Relaxed structures: Hf3TaSe7Te

One point defect at a time was put into Hf3TaSe7Te: Se vacancy (site 5 of 7); Ta interstitial. The perfect cell has 36 atoms. Its lattice was held, and the atoms relaxed.

A neutral Se vacancy (site 5 of 7) in Hf3TaSe7Te (P3m1), 36-atom cell, relaxed in rVV10:
{"group": "P31m", "cell": {"a": 6.499, "c": 25.224}, "sites": [["Hf", "3c", 0, 0.3334, 0.7545], ["Hf", "3c", 0, 0.3336, 0.5095], ["Hf", "3c", 0, 0.3823, 0.2397], ["Se", "1a", 0, 0, 0.0594], ["Se", "1a", 0, 0, 0.5713], ["Se", "1a", 0, 0, 0.8182], ["Se", "2b", "1/3", "2/3", 0.0613], ["Se", "2b", "1/3", "2/3", 0.3091], ["Se", "2b", "1/3", "2/3", 0.5712], ["Se", "2b", "1/3", "2/3", 0.8182], ["Se", "3c", 0, 0.6667, 0.6908], ["Se", "3c", 0, 0.6682, 0.9364], ["Se", "3c", 0, 0.695, 0.1795], ["Ta", "3c", 0, 0.3385, 0.9983], ["Te", "3c", 0, 0.6678, 0.4329]]}

A neutral Ta interstitial in Hf3TaSe7Te (P3m1), 36-atom cell, relaxed in rVV10:
{"group": "P31m", "cell": {"a": 6.499, "c": 25.224}, "sites": [["Hf", "1a", 0, 0, 0.2475], ["Hf", "1a", 0, 0, 0.4989], ["Hf", "1a", 0, 0, 0.7537], ["Hf", "2b", "1/3", "2/3", 0.2423], ["Hf", "2b", "1/3", "2/3", 0.5106], ["Hf", "2b", "1/3", "2/3", 0.7535], ["Se", "3c", 0, 0.331, 0.1814], ["Se", "3c", 0, 0.3333, 0.6897], ["Se", "3c", 0, 0.3334, 0.9374], ["Se", "3c", 0, 0.6559, 0.311], ["Se", "3c", 0, 0.6666, 0.8173], ["Se", "3c", 0, 0.6669, 0.0618], ["Se", "3c", 0, 0.6766, 0.5686], ["Ta", "1a", 0, 0, 0.3675], ["Ta", "1a", 0, 0, 0.9994], ["Ta", "2b", "1/3", "2/3", 0.9997], ["Te", "3c", 0, 0.3561, 0.4295]]}
